HfZrAl (Ima2)

The starting structure is that of Zr2Al (I4/mcm), with half of the Zr replaced by Hf in one ordered arrangement.

Method
We optimised the atoms and lattice with plane-wave LDA in Quantum ESPRESSO, keeping the symmetry. We then ran r2SCAN (GPAW) on the result. For comparison we relaxed it with the machine-learned potential MACE-MPA-0.

Computing times, on virtual CPUs of a shared server
Method | k-points | One run
LDA (Quantum ESPRESSO) | 9×9×9 | 2 min on 8 CPUs
r2SCAN (GPAW) | 9×9×9 | not given
MACE-MPA-0 | n/a | under 1 s on 1 CPU
One run is the wall time to compute the 6-atom cell from scratch, at fixed geometry with those k-points, plus any analysis of its bands, orbitals and charges, which differs between methods.

The density of states is a broadened average over interpolated bands, and can be 20% or more from the value at the Fermi level itself.

Properties
Property | Method and value
Formation energy (eV/atom) | LDA gives −0.279, MACE-MPA-0 gives −0.299
Bulk modulus (GPa) | MACE-MPA-0 gives 107
Density of states within 0.4 eV of E_F (states/eV per atom) | LDA gives 1.00, r2SCAN gives 0.90
Shear modulus (GPa) | MACE-MPA-0 gives 33

Local-orbital PBE in the program CP2K disagrees on the shear modulus, giving 50 GPa.

Stability
At 0 K, local-orbital PBE in the program CP2K finds no imaginary vibration at the zone centre.

Structure
{"space_group": "Ima2 (No. 46)", "abc_angstrom": [5.175, 6.702, 6.708], "angles": [90, 90, 90], "sites": [["Al", "4a", 0, 0, 0.7502], ["Zr", "4b", 0.25, 0.1515, 0.4006], ["Hf", "4b", 0.75, 0.1495, 0.0992]]}